Relaxed structures: Y3Sc2InN6

In Y3Sc2InN6, one Y atom in 9 (site 1 of 2) was replaced by Zr, La or Hf. All runs used one cell of 36 atoms, in which the atoms and the lattice relaxed.

Y3Sc2InN6 (C2/m), relaxed in r2SCAN+SOC:
{"group": "C2/m", "cell": {"a": 10.571, "b": 4.761, "c": 6.682, "beta": 108.4}, "sites": [["In", "2d", 0, 0.5, 0.5], ["N", "2a", 0, 0, 0], ["N", "2c", 0, 0, 0.5], ["N", "4i", 0.1717, 0.5, 0.3446], ["N", "4i", 0.1726, 0.5, 0.8287], ["Sc", "4i", 0.1714, 0, 0.3399], ["Y", "2b", 0, 0.5, 0], ["Y", "4i", 0.1642, 0, 0.8262]]}

Zr substituting for Y (site 1 of 2) in Y3Sc2InN6 (C2/m), 1 in 9, relaxed in r2SCAN:
36
Lattice="3.1634 -2.3688 6.3121 -2.1005 4.739 6.3084 -5.2656 -7.109 -0.0044" pbc="T T T"
N 0.006 -0.002 0.019
N -2.174 -2.364 1.074
Sc -4.186 -7.106 2.142
N -4.2 -4.742 2.17
In -1.059 -2.38 3.146
In -6.307 -4.728 3.168
N -1.02 0.014 3.232
N -3.175 -2.377 4.133
N -3.27 -7.114 4.18
Sc -3.19 -4.759 4.177
Sc -3.174 -0.001 4.169
N -5.2 -4.832 5.224
Y 0.002 -4.73 5.215
Y -5.264 -2.376 5.22
N 0.067 -2.275 5.233
Zr -0.011 -0.002 5.23
Y -2.104 -7.107 6.304
N -2.101 -4.737 6.296
Y -2.093 -2.371 6.303
N -2.029 0 6.251
Y -2.098 2.372 6.307
N 0.932 -0.001 7.281
Y -4.199 -4.743 7.403
N -4.277 -2.372 7.406
Y 1.076 -2.361 7.416
Y -4.197 -0.002 7.396
Sc -1.007 -4.738 8.447
Sc -1.007 0.003 8.444
N -1.013 -2.372 8.483
N -1.034 2.369 8.49
N -3.162 -4.748 9.472
In -3.125 -2.37 9.454
N -3.148 -0.008 9.455
N -0.005 0.003 10.425
Sc -0.032 2.396 10.48
N -2.031 -2.37 11.531

Zr substituting for Y (site 1 of 2) in Y3Sc2InN6 (C2/m), 1 in 9, relaxed in PBEsol:
36
Lattice="3.1453 -2.3523 6.2696 -2.0871 4.7054 6.265 -5.2338 -7.0587 -0.0049" pbc="T T T"
N 0.006 -0.002 0.017
N -2.166 -2.347 1.055
Sc -4.164 -7.057 2.124
N -4.166 -4.707 2.151
In -6.27 -4.696 3.143
In -1.053 -2.363 3.123
N -1.014 0.014 3.208
N -3.162 -2.357 4.109
Sc -3.151 -0.002 4.145
N -3.253 -7.063 4.155
Sc -3.168 -4.726 4.152
N -5.163 -4.796 5.195
Y 0.004 -4.695 5.181
Y -5.229 -2.361 5.185
N 0.072 -2.26 5.206
Zr -0.006 -0.002 5.198
N -2.018 0 6.212
Y -2.088 -7.057 6.26
N -2.088 -4.704 6.254
Y -2.08 -2.354 6.26
Y -2.084 2.354 6.263
N 0.925 -0.001 7.223
N -4.256 -2.356 7.344
Y -4.173 -0.002 7.343
Y -4.175 -4.71 7.352
Y 1.069 -2.345 7.367
Sc -1.005 -4.705 8.385
N -0.999 -2.354 8.422
Sc -1.007 0.001 8.382
N -1.019 2.353 8.429
N -3.141 -4.714 9.406
In -3.107 -2.354 9.391
N -3.127 -0.008 9.39
N -0.011 0.004 10.359
Sc -0.028 2.377 10.415
N -2.012 -2.354 11.461

Zr substituting for Y (site 1 of 2) in Y3Sc2InN6 (C2/m), 1 in 9, relaxed in r2SCAN+SOC:
36
Lattice="3.163 -2.3686 6.3116 -2.1003 4.7386 6.3079 -5.265 -7.1085 -0.0043" pbc="T T T"
N 0.005 -0.002 0.015
N -2.174 -2.364 1.073
Sc -4.186 -7.107 2.144
N -4.2 -4.74 2.17
In -1.059 -2.38 3.145
In -6.306 -4.728 3.168
N -1.019 0.015 3.232
N -3.175 -2.374 4.132
N -3.27 -7.112 4.179
Sc -3.189 -4.761 4.179
Sc -3.173 -0.003 4.171
N -5.2 -4.831 5.224
Y 0.001 -4.73 5.215
Y -5.264 -2.376 5.22
N 0.067 -2.274 5.232
Zr -0.012 -0.002 5.23
N -2.03 0 6.247
Y -2.104 -7.107 6.304
N -2.102 -4.736 6.293
Y -2.093 -2.371 6.303
Y -2.098 2.371 6.307
N 0.932 -0.001 7.28
Y -4.199 -4.743 7.403
N -4.277 -2.371 7.405
Y 1.075 -2.361 7.416
Y -4.198 -0.002 7.396
Sc -1.007 -4.739 8.448
Sc -1.007 0.001 8.445
N -1.014 -2.37 8.482
N -1.034 2.371 8.489
N -3.16 -4.748 9.47
In -3.124 -2.37 9.453
N -3.146 -0.008 9.454
N -0.005 0.005 10.423
Sc -0.031 2.395 10.481
N -2.03 -2.37 11.53

Zr substituting for Y (site 1 of 2) in Y3Sc2InN6 (C2/m), 1 in 9, relaxed in HSE06:
36
Lattice="3.1511 -2.3599 6.2905 -2.098 4.7214 6.2897 -5.2498 -7.0819 -0.0018" pbc="T T T"
N 0.006 -0.003 0.018
N -2.167 -2.355 1.074
Sc -4.177 -7.076 2.138
N -4.188 -4.727 2.168
In -1.058 -2.371 3.136
In -6.29 -4.71 3.162
N -1.02 0.014 3.223
N -3.168 -2.37 4.12
N -3.265 -7.089 4.167
Sc -3.181 -4.738 4.165
Sc -3.165 0.002 4.158
N -5.188 -4.816 5.209
Y -0.002 -4.712 5.199
Y -5.252 -2.365 5.207
N 0.064 -2.264 5.214
Zr -0.015 -0.001 5.214
N -2.025 0 6.233
Y -2.101 -7.079 6.284
N -2.097 -4.719 6.279
Y -2.089 -2.361 6.284
Y -2.095 2.365 6.288
N 0.926 -0.001 7.259
Y -4.189 -4.723 7.381
N -4.268 -2.362 7.387
Y 1.069 -2.351 7.39
Y -4.188 -0.001 7.373
Sc -1.009 -4.718 8.42
Sc -1.009 0.006 8.415
N -1.014 -2.366 8.458
N -1.035 2.356 8.466
N -3.157 -4.732 9.444
In -3.118 -2.36 9.425
N -3.145 -0.008 9.429
N -0.01 0.002 10.39
Sc -0.037 2.389 10.448
N -2.031 -2.361 11.493

La substituting for Y (site 1 of 2) in Y3Sc2InN6 (C2/m), 1 in 9, relaxed in r2SCAN:
36
Lattice="3.1995 -2.3941 6.4039 -2.1127 4.7885 6.3938 -5.3139 -7.1838 -0.0099" pbc="T T T"
N -5.265 -7.185 0.089
N -2.194 -2.398 1.097
Sc -4.153 -7.188 2.076
N -4.206 -4.792 2.209
N -1.097 -4.775 3.225
In -1.08 -2.408 3.187
N -1.209 -0.015 3.182
Sc -3.209 -4.746 4.147
Sc -3.269 0 4.121
N -3.118 -7.174 4.166
N -3.208 -2.402 4.195
Y -5.309 -2.384 5.247
La 0.005 0.001 5.234
Y 0 -4.802 5.277
N -5.218 -4.716 5.305
N 0.086 -2.469 5.312
Y -2.092 -7.188 6.386
Y -2.123 -2.405 6.397
Y -2.119 2.406 6.4
N -2.068 -4.787 6.503
N -2.09 0 6.594
Y -4.21 -4.786 7.489
N -4.314 -2.394 7.475
Y 1.091 -2.404 7.489
Y -4.22 0.005 7.489
N 1.041 0.004 7.556
Sc -1.02 -4.796 8.517
Sc -1.049 0.006 8.537
N -1.042 -2.401 8.606
N -1.007 2.411 8.615
N -3.214 -4.789 9.608
In -3.183 -2.394 9.591
In 2.119 0.014 9.582
N -0.007 0.01 10.621
Sc -0.007 2.339 10.554
N -2.018 -2.394 11.71

La substituting for Y (site 1 of 2) in Y3Sc2InN6 (C2/m), 1 in 9, relaxed in PBEsol:
36
Lattice="3.1836 -2.3765 6.3614 -2.0978 4.7526 6.3489 -5.2836 -7.1308 -0.0116" pbc="T T T"
N -5.234 -7.132 0.093
N -2.184 -2.381 1.079
Sc -4.131 -7.137 2.052
N -4.173 -4.754 2.189
N -1.094 -4.739 3.206
In -1.072 -2.39 3.163
N -1.214 -0.012 3.165
N -3.105 -7.114 4.145
Sc -3.182 -4.715 4.12
Sc -3.245 -0.004 4.093
N -3.197 -2.382 4.169
Y 0.006 -4.769 5.24
Y -5.272 -2.367 5.208
La 0.01 -0.001 5.193
N -5.184 -4.686 5.282
N 0.088 -2.448 5.291
Y -2.078 -7.135 6.338
Y -2.106 -2.388 6.349
Y -2.101 2.386 6.353
N -2.052 -4.75 6.465
N -2.071 0.001 6.554
Y -4.186 -4.751 7.432
N -4.292 -2.377 7.413
Y 1.084 -2.388 7.432
Y -4.195 0.004 7.432
N 1.032 0.003 7.49
Sc -1.012 -4.764 8.452
N -1.025 -2.382 8.541
Sc -1.039 0.003 8.473
N -0.989 2.399 8.553
N -3.2 -4.755 9.546
In -3.159 -2.377 9.522
In 2.111 0.011 9.516
Sc 0.006 2.319 10.483
N -0.011 0.014 10.553
N -1.998 -2.378 11.642

La substituting for Y (site 1 of 2) in Y3Sc2InN6 (C2/m), 1 in 9, relaxed in r2SCAN+SOC:
36
Lattice="3.1993 -2.3938 6.4036 -2.1123 4.7879 6.3934 -5.3135 -7.1831 -0.01" pbc="T T T"
N -5.265 -7.184 0.088
N -2.193 -2.398 1.096
Sc -4.154 -7.188 2.076
N -4.206 -4.79 2.208
N -1.096 -4.774 3.224
In -1.081 -2.408 3.186
N -1.208 -0.015 3.181
Sc -3.209 -4.747 4.147
Sc -3.268 -0.001 4.12
N -3.118 -7.17 4.166
N -3.207 -2.4 4.195
Y -5.308 -2.384 5.246
La 0.005 0 5.234
Y 0 -4.802 5.276
N -5.217 -4.716 5.305
N 0.086 -2.469 5.312
Y -2.092 -7.187 6.386
Y -2.123 -2.405 6.397
Y -2.119 2.406 6.4
N -2.068 -4.786 6.503
N -2.089 0.001 6.594
Y -4.21 -4.786 7.489
N -4.314 -2.394 7.474
Y 1.091 -2.404 7.488
Y -4.219 0.005 7.488
N 1.042 0.004 7.555
Sc -1.02 -4.797 8.517
Sc -1.049 0.005 8.537
N -1.041 -2.4 8.605
N -1.007 2.412 8.614
N -3.214 -4.789 9.607
In -3.183 -2.394 9.591
In 2.118 0.013 9.582
N -0.007 0.011 10.62
Sc -0.006 2.338 10.554
N -2.017 -2.394 11.709

La substituting for Y (site 1 of 2) in Y3Sc2InN6 (C2/m), 1 in 9, relaxed in HSE06:
36
Lattice="3.1849 -2.3884 6.3766 -2.11 4.7772 6.3701 -5.2962 -7.1666 -0.0065" pbc="T T T"
N -5.255 -7.168 0.075
N -2.185 -2.392 1.094
Sc -4.144 -7.17 2.08
N -4.194 -4.782 2.201
N -1.089 -4.764 3.209
In -1.076 -2.401 3.176
N -1.192 -0.016 3.167
N -3.114 -7.16 4.147
Sc -3.2 -4.734 4.144
Sc -3.258 0.002 4.117
N -3.201 -2.397 4.177
Y -5.296 -2.379 5.234
La 0.002 0.001 5.222
Y -0.005 -4.79 5.259
N -5.206 -4.706 5.281
N 0.082 -2.462 5.285
Y -2.089 -7.17 6.366
Y -2.123 -2.399 6.377
Y -2.118 2.401 6.379
N -2.073 -4.776 6.462
N -2.094 0 6.552
N -4.303 -2.389 7.449
Y -4.202 -4.774 7.466
Y 1.081 -2.399 7.462
Y -4.211 0.005 7.465
N 1.036 0.004 7.526
Sc -1.022 -4.784 8.494
Sc -1.051 0.008 8.511
N -1.042 -2.397 8.573
N -1.01 2.403 8.578
In 2.109 0.014 9.544
N -3.201 -4.777 9.568
In -3.179 -2.389 9.556
Sc -0.013 2.336 10.523
N -0.016 0.008 10.574
N -2.02 -2.388 11.66

Hf substituting for Y (site 1 of 2) in Y3Sc2InN6 (C2/m), 1 in 9, relaxed in r2SCAN:
36
Lattice="3.1617 -2.3663 6.3074 -2.0993 4.7343 6.3037 -5.263 -7.1021 -0.0044" pbc="T T T"
N 0.006 -0.003 0.018
N -2.172 -2.361 1.072
Sc -4.187 -7.099 2.146
N -4.198 -4.737 2.167
In -1.059 -2.377 3.144
In -6.302 -4.725 3.17
N -1.014 0.015 3.243
N -3.175 -2.375 4.131
N -3.286 -7.107 4.186
Sc -3.189 -4.759 4.175
Sc -3.167 -0.001 4.167
N -5.2 -4.844 5.218
Y 0.002 -4.723 5.21
Y -5.261 -2.375 5.218
N 0.065 -2.255 5.228
Hf -0.011 -0.002 5.229
N -2.014 0 6.238
Y -2.105 -7.1 6.298
N -2.099 -4.732 6.29
Y -2.091 -2.368 6.297
Y -2.096 2.369 6.302
N 0.924 -0.001 7.26
Y -4.198 -4.74 7.398
N -4.274 -2.369 7.402
Y 1.077 -2.356 7.413
Y -4.195 -0.002 7.389
Sc -1.007 -4.734 8.44
Sc -1.005 0.003 8.434
N -1.011 -2.37 8.476
N -1.034 2.367 8.483
In -3.118 -2.368 9.446
N -3.147 -0.009 9.448
N -3.161 -4.744 9.465
N -0.005 0.004 10.416
Sc -0.034 2.398 10.474
N -2.031 -2.368 11.521

Hf substituting for Y (site 1 of 2) in Y3Sc2InN6 (C2/m), 1 in 9, relaxed in PBEsol:
36
Lattice="3.1437 -2.3503 6.2656 -2.0862 4.7016 6.2611 -5.2317 -7.0532 -0.0047" pbc="T T T"
N 0.005 -0.002 0.016
N -2.164 -2.344 1.054
Sc -4.164 -7.052 2.127
N -4.164 -4.704 2.149
In -6.266 -4.692 3.144
In -1.053 -2.36 3.121
N -1.009 0.014 3.217
Sc -3.167 -4.726 4.15
N -3.162 -2.356 4.107
Sc -3.146 -0.003 4.144
N -3.267 -7.057 4.159
N -5.164 -4.807 5.19
Y 0.004 -4.689 5.177
Y -5.227 -2.361 5.183
N 0.07 -2.243 5.202
Hf -0.006 -0.003 5.197
N -2.087 -4.699 6.249
N -2.005 0 6.2
Y -2.09 -7.052 6.255
Y -2.077 -2.351 6.255
Y -2.083 2.351 6.258
N 0.919 -0.001 7.207
Y -4.174 -4.708 7.348
N -4.254 -2.354 7.341
Y -4.17 -0.002 7.337
Y 1.07 -2.341 7.366
Sc -1.004 -4.701 8.379
N -0.997 -2.352 8.416
Sc -1.004 0.001 8.375
N -1.019 2.352 8.423
N -3.14 -4.711 9.401
In -3.102 -2.352 9.384
N -3.127 -0.009 9.383
N -0.011 0.005 10.351
Sc -0.029 2.379 10.409
N -2.013 -2.352 11.453

Hf substituting for Y (site 1 of 2) in Y3Sc2InN6 (C2/m), 1 in 9, relaxed in r2SCAN+SOC:
36
Lattice="3.1613 -2.366 6.3067 -2.099 4.7337 6.303 -5.2623 -7.1012 -0.0044" pbc="T T T"
N 0.004 -0.003 0.014
N -2.172 -2.361 1.071
Sc -4.186 -7.1 2.148
N -4.198 -4.735 2.166
In -1.058 -2.376 3.143
In -6.3 -4.725 3.17
N -1.013 0.016 3.242
N -3.175 -2.373 4.13
N -3.287 -7.105 4.185
Sc -3.188 -4.759 4.176
Sc -3.166 -0.003 4.168
N -5.199 -4.844 5.218
Y 0.002 -4.723 5.21
Y -5.261 -2.375 5.218
N 0.065 -2.254 5.227
Hf -0.012 -0.003 5.229
N -2.014 0 6.234
Y -2.105 -7.099 6.298
N -2.1 -4.731 6.286
Y -2.09 -2.368 6.297
Y -2.096 2.368 6.302
N 0.924 -0.001 7.257
Y -4.197 -4.74 7.397
N -4.274 -2.369 7.402
Y 1.076 -2.356 7.413
Y -4.195 -0.002 7.389
Sc -1.006 -4.734 8.441
Sc -1.005 0.002 8.435
N -1.011 -2.368 8.474
N -1.034 2.368 8.482
In -3.117 -2.368 9.444
N -3.146 -0.009 9.446
N -3.159 -4.744 9.464
N -0.005 0.006 10.413
Sc -0.033 2.397 10.475
N -2.03 -2.368 11.52

Hf substituting for Y (site 1 of 2) in Y3Sc2InN6 (C2/m), 1 in 9, relaxed in HSE06:
36
Lattice="3.1501 -2.3582 6.2873 -2.0977 4.7183 6.2868 -5.2487 -7.0772 -0.0017" pbc="T T T"
N 0.005 -0.003 0.017
N -2.166 -2.353 1.073
Sc -4.177 -7.072 2.14
N -4.187 -4.723 2.166
In -1.058 -2.369 3.134
In -6.288 -4.707 3.164
N -1.016 0.015 3.23
N -3.169 -2.369 4.119
N -3.276 -7.083 4.171
Sc -3.181 -4.738 4.164
Sc -3.162 0.001 4.157
N -5.189 -4.824 5.205
Y -0.002 -4.707 5.197
Y -5.251 -2.365 5.206
N 0.062 -2.251 5.211
Hf -0.015 -0.001 5.213
N -2.016 0 6.223
Y -2.102 -7.074 6.281
N -2.097 -4.715 6.274
Y -2.089 -2.359 6.28
Y -2.094 2.362 6.285
N 0.921 -0.001 7.246
Y -4.189 -4.722 7.377
N -4.267 -2.36 7.386
Y 1.07 -2.348 7.389
Y -4.187 -0.001 7.369
Sc -1.009 -4.716 8.416
Sc -1.008 0.006 8.411
N -1.013 -2.364 8.454
N -1.035 2.355 8.462
N -3.157 -4.728 9.44
In -3.114 -2.359 9.419
N -3.145 -0.009 9.424
N -0.011 0.003 10.384
Sc -0.038 2.389 10.444
N -2.032 -2.359 11.487
